Relaxed structures: Zr2Ta2MoC5

One point defect at a time was put into Zr2Ta2MoC5: C vacancy (next to 3 Mo and 3 Zr); Mo-on-Ta antisite; C interstitial. The perfect cell has 30 atoms. Its lattice was held, and the atoms relaxed.

Zr2Ta2MoC5 (C2/m), relaxed in r2SCAN:
{"group": "C2/m", "cell": {"a": 5.553, "b": 3.206, "c": 13.179, "beta": 98.07}, "sites": [["C", "2a", 0, 0, 0], ["C", "4i", 0.102, 0.5, 0.8061], ["C", "4i", 0.1979, 0, 0.5931], ["Mo", "2d", 0, 0.5, 0.5], ["Ta", "4i", 0.1984, 0.5, 0.0961], ["Zr", "4i", 0.1009, 0, 0.3027]]}

A neutral C vacancy (next to 3 Mo and 3 Zr) in Zr2Ta2MoC5 (C2/m), 30-atom cell, relaxed in r2SCAN:
29
Lattice="0 5.5534 0 -4.8094 -2.7767 0 -1.6031 0.9256 13.0485" pbc="T T T"
C -3.219 -0.006 0
C -0.002 0.014 0
C -1.59 2.769 0.001
Ta -4.823 0.917 1.263
Ta -1.603 0.942 1.263
Ta -3.195 3.696 1.256
C -4.819 -0.92 2.518
C -3.198 1.855 2.516
C -1.602 4.619 2.516
Zr -3.207 0.001 3.879
Zr -4.81 2.777 3.879
Zr -1.603 2.777 4.004
C -4.834 0.909 5.343
C -1.601 0.955 5.343
C -3.182 3.688 5.341
Mo -4.618 -1.036 6.47
Mo -3.395 1.74 6.471
Mo -1.601 4.847 6.471
C -3.207 -0.001 7.756
C -4.809 2.777 7.756
Zr -1.604 0.865 9.17
Zr -4.758 0.957 9.17
Zr -3.259 3.733 9.166
C -4.805 -0.928 10.51
C -3.212 1.848 10.511
C -1.603 4.634 10.511
Ta -3.203 -0.003 11.79
Ta -4.806 2.776 11.79
Ta -1.608 2.78 11.756

A neutral C vacancy (next to 3 Mo and 3 Zr) in Zr2Ta2MoC5 (C2/m), 30-atom cell, relaxed in PBEsol:
29
Lattice="0 5.5142 0 -4.7754 -2.7571 0 -1.5918 0.919 12.9668" pbc="T T T"
C -3.196 -0.006 0
C -0.001 0.014 0
C -1.579 2.75 0.001
Ta -4.783 0.914 1.259
Ta -1.592 0.928 1.259
Ta -3.177 3.672 1.254
C -4.784 -0.914 2.509
C -3.175 1.842 2.507
C -1.591 4.586 2.507
Zr -3.184 0.001 3.873
Zr -4.776 2.757 3.873
Zr -1.592 2.757 3.966
C -4.806 0.899 5.315
C -1.59 0.955 5.315
C -3.153 3.658 5.313
Mo -4.605 -1.018 6.431
Mo -3.353 1.74 6.432
Mo -1.591 4.791 6.432
C -3.184 -0.001 7.705
C -4.775 2.757 7.705
Zr -4.725 0.949 9.104
Zr -1.593 0.86 9.104
Zr -3.235 3.706 9.104
C -4.772 -0.921 10.434
C -3.188 1.835 10.436
C -1.591 4.601 10.436
Ta -3.182 0 11.711
Ta -4.775 2.756 11.711
Ta -1.593 2.758 11.677

A neutral Mo-on-Ta antisite in Zr2Ta2MoC5 (C2/m), 30-atom cell, relaxed in r2SCAN:
30
Lattice="0 5.5534 0 -4.8094 -2.7767 0 -1.6031 0.9256 13.0485" pbc="T T T"
C -1.573 2.759 0
Mo -3.203 3.701 1.155
Ta -4.812 0.923 1.286
Ta -1.603 0.929 1.286
C -4.836 -0.91 2.527
C -3.206 1.822 2.527
C -1.577 4.642 2.527
Zr -3.207 -0.007 3.939
Zr -4.804 2.781 3.939
Zr -1.608 2.779 3.948
C -4.808 0.926 5.307
C -1.603 0.924 5.307
C -3.207 3.703 5.286
Mo -4.797 -0.933 6.534
Mo -3.213 1.855 6.523
Mo -1.61 4.632 6.523
C -3.209 -0.002 7.742
C -4.809 2.78 7.742
C -1.601 2.775 7.737
Zr -4.809 0.928 9.091
Zr -1.606 0.924 9.091
Zr -3.203 3.7 9.099
C -4.81 -0.925 10.544
C -3.206 1.851 10.519
C -1.603 4.627 10.519
Ta -3.203 0.001 11.821
Ta -4.809 2.773 11.821
Ta -1.609 2.78 11.817
C -1.632 0.91 13.047
C -4.81 0.958 13.047

A neutral Mo-on-Ta antisite in Zr2Ta2MoC5 (C2/m), 30-atom cell, relaxed in PBEsol:
30
Lattice="0 5.5142 0 -4.7754 -2.7571 0 -1.5918 0.919 12.9668" pbc="T T T"
C -3.184 0.021 0.004
C -0.018 -0.01 0.004
C -1.572 2.746 0.005
Mo -3.181 3.674 1.184
Ta -4.777 0.916 1.272
Ta -1.59 0.922 1.272
C -4.79 -0.911 2.514
C -3.183 1.822 2.515
C -1.578 4.603 2.515
Zr -3.185 -0.004 3.911
Zr -4.772 2.76 3.911
Zr -1.595 2.759 3.917
C -4.775 0.919 5.281
C -1.591 0.919 5.281
C -3.184 3.676 5.261
Mo -4.765 -0.925 6.49
Mo -3.189 1.842 6.483
Mo -1.598 4.598 6.483
C -3.186 0 7.685
C -4.776 2.759 7.685
C -1.59 2.756 7.68
Zr -4.775 0.921 9.037
Zr -1.593 0.918 9.037
Zr -3.181 3.675 9.043
C -3.183 1.838 10.449
C -1.592 4.595 10.449
C -4.776 -0.919 10.47
Ta -3.183 0 11.739
Ta -4.775 2.757 11.739
Ta -1.596 2.759 11.735

A neutral C interstitial in Zr2Ta2MoC5 (C2/m), 30-atom cell, relaxed in r2SCAN:
31
Lattice="0 5.5534 0 -4.8094 -2.7767 0 -1.6031 0.9256 13.0485" pbc="T T T"
Ta -4.763 0.975 1.231
Ta -3.174 3.727 1.231
Ta -1.558 0.959 1.265
C -4.759 -0.895 2.506
C -3.156 1.882 2.507
C -1.553 4.659 2.506
Zr -3.173 0.04 3.865
Zr -4.744 2.798 3.882
Zr -1.569 2.818 3.865
C -4.729 0.987 5.237
C -3.168 3.692 5.237
C -1.497 0.924 5.43
Mo -4.423 -0.665 6.434
Mo -1.584 4.252 6.434
Mo -3.183 1.898 6.614
C -1.179 0.741 6.779
C -4.937 2.91 7.584
C -3.174 0.02 7.795
C -1.553 2.828 7.795
Zr -4.805 0.984 9.174
Zr -1.637 1.005 9.177
Zr -3.203 3.759 9.174
C -4.794 -0.873 10.525
C -3.202 1.909 10.537
C -1.589 4.677 10.525
Ta -3.174 0.059 11.797
Ta -4.787 2.823 11.783
Ta -1.586 2.809 11.797
C -6.389 -1.805 13.043
C -4.774 0.973 13.047
C -3.178 3.738 13.047

A neutral C interstitial in Zr2Ta2MoC5 (C2/m), 30-atom cell, relaxed in PBEsol:
31
Lattice="0 5.5142 0 -4.7754 -2.7571 0 -1.5918 0.919 12.9668" pbc="T T T"
Ta -4.731 0.964 1.234
Ta -3.149 3.704 1.234
Ta -1.549 0.954 1.256
C -4.725 -0.885 2.494
C -3.137 1.87 2.496
C -1.544 4.623 2.494
Zr -3.143 0.041 3.844
Zr -1.556 2.79 3.844
Zr -4.721 2.785 3.859
C -4.7 0.986 5.202
C -3.153 3.666 5.202
C -1.499 0.925 5.406
Mo -4.411 -0.656 6.399
Mo -1.586 4.237 6.399
Mo -3.201 1.908 6.557
C -1.215 0.761 6.775
C -4.905 2.891 7.542
C -3.119 0.019 7.727
C -1.525 2.78 7.727
Zr -4.756 0.974 9.101
Zr -1.609 0.988 9.136
Zr -3.17 3.721 9.101
C -4.749 -0.87 10.456
C -3.174 1.892 10.468
C -1.57 4.636 10.456
Ta -3.149 0.05 11.714
Ta -4.745 2.799 11.706
Ta -1.566 2.791 11.714
C -6.34 -1.795 12.962
C -4.737 0.963 12.964
C -3.152 3.71 12.964
